Relaxed structures: Cd4Mg2S3Se3

In Cd4Mg2S3Se3, one S atom in 9 (next to 6 Mg) was replaced by As, Br or I. All runs used one cell of 36 atoms, in which the atoms and the lattice relaxed.

Cd4Mg2S3Se3 (P-3m1), relaxed in PBE (VASP):
{"group": "P-3m1", "cell": {"a": 3.906, "c": 19.287}, "sites": [["Cd", "2c", 0, 0, 0.2665], ["Cd", "2d", "1/3", "2/3", 0.0889], ["Mg", "2d", "1/3", "2/3", 0.5758], ["S", "1b", 0, 0, 0.5], ["S", "2d", "1/3", "2/3", 0.3498], ["Se", "1a", 0, 0, 0], ["Se", "2d", "1/3", "2/3", 0.8221]]}

As substituting for S (next to 6 Mg) in Cd4Mg2S3Se3 (P-3m1), 1 in 9, relaxed in PBE (VASP):
{"group": "P-31m", "cell": {"a": 6.821, "c": 19.16}, "sites": [["As", "1b", 0, 0, 0.5], ["Cd", "2e", 0, 0, 0.2672], ["Cd", "4h", "1/3", "2/3", 0.2668], ["Cd", "6k", 0, 0.3335, 0.9109], ["Mg", "6k", 0, 0.3456, 0.4258], ["S", "2d", "1/3", "2/3", 0.5], ["S", "6k", 0, 0.3324, 0.6509], ["Se", "1a", 0, 0, 0], ["Se", "2c", "1/3", "2/3", 0], ["Se", "6k", 0, 0.3327, 0.1777]]}

Br substituting for S (next to 6 Mg) in Cd4Mg2S3Se3 (P-3m1), 1 in 9, relaxed in PBE (VASP):
{"group": "P-31m", "cell": {"a": 6.822, "c": 19.386}, "sites": [["Br", "1b", 0, 0, 0.5], ["Cd", "2e", 0, 0, 0.2604], ["Cd", "4h", "1/3", "2/3", 0.2608], ["Cd", "6k", 0, 0.3335, 0.9133], ["Mg", "6k", 0, 0.3595, 0.4166], ["S", "2d", "1/3", "2/3", 0.5], ["S", "6k", 0, 0.324, 0.6499], ["Se", "1a", 0, 0, 0], ["Se", "2c", "1/3", "2/3", 0], ["Se", "6k", 0, 0.3339, 0.1775]]}

I substituting for S (next to 6 Mg) in Cd4Mg2S3Se3 (P-3m1), 1 in 9, relaxed in PBE (VASP):
{"group": "P-31m", "cell": {"a": 6.85, "c": 19.45}, "sites": [["Cd", "2e", 0, 0, 0.2584], ["Cd", "4h", "1/3", "2/3", 0.259], ["Cd", "6k", 0, 0.3334, 0.9139], ["I", "1b", 0, 0, 0.5], ["Mg", "6k", 0, 0.3678, 0.4146], ["S", "2d", "1/3", "2/3", 0.5], ["S", "6k", 0, 0.3239, 0.6525], ["Se", "1a", 0, 0, 0], ["Se", "2c", "1/3", "2/3", 0], ["Se", "6k", 0, 0.3337, 0.1763]]}
